Relaxed structures: Sb4Se3Te3

In Sb4Se3Te3, one Sb atom in 16 (site 5 of 8) was replaced by Si, Ge or Pb. All runs used one cell of 40 atoms, in which the atoms and the lattice relaxed.

Sb4Se3Te3 (Pm), relaxed in PBE+D3(BJ):
{"group": "Pm", "cell": {"a": 11.663, "b": 4.11, "c": 12.213, "beta": 90.97}, "sites": [["Sb", "1a", 0.1541, 0, 0.483], ["Sb", "1a", 0.353, 0, 0.979], ["Sb", "1a", 0.5268, 0, 0.6446], ["Sb", "1a", 0.9651, 0, 0.1512], ["Sb", "1b", 0.0558, 0.5, 0.8438], ["Sb", "1b", 0.4505, 0.5, 0.3583], ["Sb", "1b", 0.6807, 0.5, 0.0233], ["Sb", "1b", 0.805, 0.5, 0.5177], ["Se", "1a", 0.6192, 0, 0.4496], ["Se", "1b", 0.0423, 0.5, 0.3809], ["Se", "1b", 0.3594, 0.5, 0.5542], ["Se", "1b", 0.4653, 0.5, 0.8768], ["Se", "1b", 0.6821, 0.5, 0.7036], ["Se", "1b", 0.8148, 0.5, 0.2107], ["Te", "1a", 0.2196, 0, 0.7691], ["Te", "1a", 0.2873, 0, 0.279], ["Te", "1a", 0.5615, 0, 0.1466], ["Te", "1a", 0.8698, 0, 0.935], ["Te", "1a", 0.9348, 0, 0.6339], ["Te", "1b", 0.1529, 0.5, 0.0596]]}

Si substituting for Sb (site 5 of 8) in Sb4Se3Te3 (Pm), 1 in 16, relaxed in PBE+D3(BJ):
40
Lattice="0 -8.1526 0 11.469 0 0.0513 0.053 4.0763 12.3443" pbc="T T T"
Sb 3.678 -2.038 0.309
Si 3.636 -6.114 0.615
Te 9.712 -6.114 0.753
Te 9.76 -2.038 0.767
Te 5.039 -4.177 1.799
Te 5.039 0.101 1.799
Sb 0.456 -4.08 1.866
Sb 0.456 0.004 1.866
Se 2.232 -6.114 2.639
Se 2.19 -2.038 2.638
Te 8.182 -4.073 3.442
Te 8.182 -0.004 3.442
Sb 6.304 -6.114 4.441
Sb 6.284 -2.038 4.427
Se 11.01 -6.114 4.714
Se 11.015 -2.038 4.719
Se 4.358 -4.078 5.56
Se 4.358 0.002 5.56
Sb 9.709 -4.076 5.979
Sb 9.709 0 5.979
Sb 2.211 -2.038 6.367
Sb 2.207 2.038 6.364
Se 7.402 -2.038 6.827
Se 7.422 2.038 6.84
Te 0.753 -4.075 7.842
Te 0.753 -0.001 7.842
Sb 5.458 -4.07 7.954
Sb 5.458 -0.006 7.954
Se 3.665 -2.038 8.669
Se 3.666 2.038 8.667
Te 8.99 -4.112 9.543
Te 8.99 0.036 9.543
Sb 10.839 -2.038 10.449
Sb 11.032 2.038 10.544
Se 6.102 2.038 10.846
Se 5.924 -2.038 10.974
Te 1.691 -3.969 11.604
Te 1.691 -0.108 11.604
Sb 7.438 -4.044 12.083
Sb 7.438 -0.032 12.083

Ge substituting for Sb (site 5 of 8) in Sb4Se3Te3 (Pm), 1 in 16, relaxed in PBE+D3(BJ):
40
Lattice="0 -8.1628 0 11.4785 0 0.0596 0.0612 4.0814 12.3667" pbc="T T T"
Sb 3.72 -2.041 0.306
Ge 3.717 -6.122 0.414
Te 9.693 -6.122 0.778
Te 9.718 -2.041 0.793
Te 5.085 -4.128 1.816
Te 5.085 0.047 1.816
Sb 0.494 -4.101 1.881
Sb 0.494 0.019 1.881
Se 2.215 -2.041 2.647
Se 2.241 -6.122 2.651
Te 8.187 -4.083 3.482
Te 8.187 0.001 3.482
Sb 6.288 -2.041 4.447
Sb 6.3 -6.122 4.474
Se 11.009 -6.122 4.759
Se 11.02 -2.041 4.755
Se 4.349 -4.082 5.579
Se 4.349 0 5.579
Sb 9.71 -4.08 6.02
Sb 9.71 -0.001 6.02
Sb 2.198 -2.041 6.397
Sb 2.201 2.041 6.381
Se 7.401 -2.041 6.852
Se 7.418 2.041 6.867
Te 0.749 -4.084 7.874
Te 0.749 0.003 7.874
Sb 5.453 -4.073 7.973
Sb 5.453 -0.009 7.973
Se 3.663 -2.041 8.697
Se 3.663 2.041 8.686
Te 9.005 -4.109 9.562
Te 9.005 0.028 9.562
Sb 10.873 -2.041 10.511
Sb 10.99 2.041 10.58
Se 6.064 -2.041 10.897
Se 6.115 2.041 10.852
Te 1.636 -4.027 11.608
Te 1.636 -0.054 11.608
Sb 7.474 -4.063 12.094
Sb 7.474 -0.018 12.094

Pb substituting for Sb (site 5 of 8) in Sb4Se3Te3 (Pm), 1 in 16, relaxed in PBE+D3(BJ):
40
Lattice="0 -8.2165 0 11.6023 0 0.0877 0.0929 4.1083 12.28" pbc="T T T"
Sb 3.809 -2.054 0.339
Te 9.79 -6.162 0.827
Te 9.764 -2.054 0.819
Te 5.158 -4.109 1.835
Te 5.158 0.001 1.835
Sb 0.502 -4.14 1.915
Sb 0.502 0.032 1.915
Se 2.24 -6.162 2.609
Se 2.229 -2.054 2.648
Te 8.283 -4.113 3.515
Te 8.283 0.005 3.515
Sb 6.376 -2.054 4.426
Sb 6.378 -6.162 4.471
Se 11.132 -6.162 4.808
Se 11.141 -2.054 4.796
Se 4.422 -4.106 5.554
Se 4.422 -0.002 5.554
Sb 9.832 -4.107 6.038
Sb 9.832 -0.002 6.038
Sb 2.24 -2.054 6.38
Sb 2.279 2.054 6.37
Se 7.47 -2.054 6.843
Se 7.482 2.054 6.866
Te 0.796 -4.114 7.833
Te 0.796 0.006 7.833
Sb 5.539 -4.103 7.942
Sb 5.539 -0.005 7.942
Se 3.743 -2.054 8.661
Se 3.74 2.054 8.662
Te 9.113 -4.108 9.513
Te 9.113 0 9.513
Sb 11.049 -2.054 10.494
Sb 10.994 2.054 10.468
Se 6.431 -2.054 10.669
Se 6.247 2.054 10.805
Te 1.534 -4.158 11.514
Te 1.534 0.049 11.514
Sb 7.616 -4.12 12.061
Sb 7.616 0.011 12.061
Pb 3.872 -2.054 12.236
